MnVCo4Sn6 (Immm)

This crystal was modelled from MnCo2Sn3 (Cmmm) by replacing 50% of the Mn by V in an ordered pattern.

We optimised the atoms and lattice with plane-wave r2SCAN in VASP, keeping the symmetry. For comparison we relaxed it with PBEsol (VASP) and the machine-learned potential SevenNet-0.

Computing times, on virtual CPUs of a shared Intel Xeon server
Method | k-points | One run
r2SCAN (VASP) | 6×6×6 | not given
r2SCAN (GPAW) | 6×6×6 | 24 min on 8 CPUs
PBEsol (VASP) | 6×6×6 | not given
rMS-RPBEl (VASP) | 6×6×6 | not given
SevenNet-0 | n/a | under 1 s on 1 CPU
PBEsol+DMFT (w2dynamics) | 8×8×8 | not given
One run is the wall time to compute the 12-atom cell from scratch, at fixed geometry with those k-points, plus any analysis of its bands, orbitals and charges, which differs between methods. DMFT's k-points and times are for primitive cells, which can have fewer atoms, and one run covers its bands and all the iterations of its loop.

r2SCAN tends to overstate a metal's moments. The formation energy's elemental references include antiferromagnetic fcc Mn. The density of states is a broadened average over interpolated bands, and can be 20% or more from the value at the Fermi level itself. The spins were started parallel, and another order may lie lower.

Property | Method and value
Formation energy (eV/atom) | r2SCAN gives −0.019, PBEsol gives −0.105, SevenNet-0 gives −0.114
Spin moment per atom (μB) | r2SCAN gives 0.83, PBEsol gives 0.45
Volume per atom (Å³) | r2SCAN gives 18.30, PBEsol gives 17.34, SevenNet-0 gives 18.09
Bulk modulus (GPa) | SevenNet-0 gives 129
Density of states within 0.4 eV of E_F (states/eV per atom) | r2SCAN gives 0.60, PBEsol gives 0.78

It has no band gap in r2SCAN, and the states at the Fermi level are mainly Co d. Dynamical mean-field theory (PBEsol+DMFT in w2dynamics; U = 7.3 eV and J = 0.88 eV on Co d; U = 6 eV and J = 0.76 eV on Mn d; U = 4.9 eV and J = 0.64 eV on V d) describes the paramagnet at 600 K. Such results depend on U and J. The paramagnet is a metal whose carriers scatter off the localised d electrons of Mn, so no mass enhancement is given. It has unscreened d moments of up to 3.2 μB.

At 0 K, SevenNet-0 finds no imaginary vibration in a supercell of 24 atoms. Its r2SCAN energy of mixing from MnCo2Sn3 and VCo2Sn3 in the Cmmm structure is −5 meV/atom.

The crystal is orthorhombic (Immm). Its primitive cell in fractional coordinates:
a, b, c = 5.426, 6.917, 6.917 Å; α, β, γ = 82.56°, 113.09°, 113.09°
V 0 0 0
Mn 0.5 0.5 0.5
Co 0.7454 0.7453 0.2547
Co 0.2546 0.2547 0.7453
Co 0.7454 0.2547 0.7453
Co 0.2546 0.7453 0.2547
Sn 0.5 0 0
Sn 0 0.5 0.5
Sn 0.7531 0.5791 0.9272
Sn 0.2469 0.0728 0.4209
Sn 0.7531 0.9272 0.5791
Sn 0.2469 0.4209 0.0728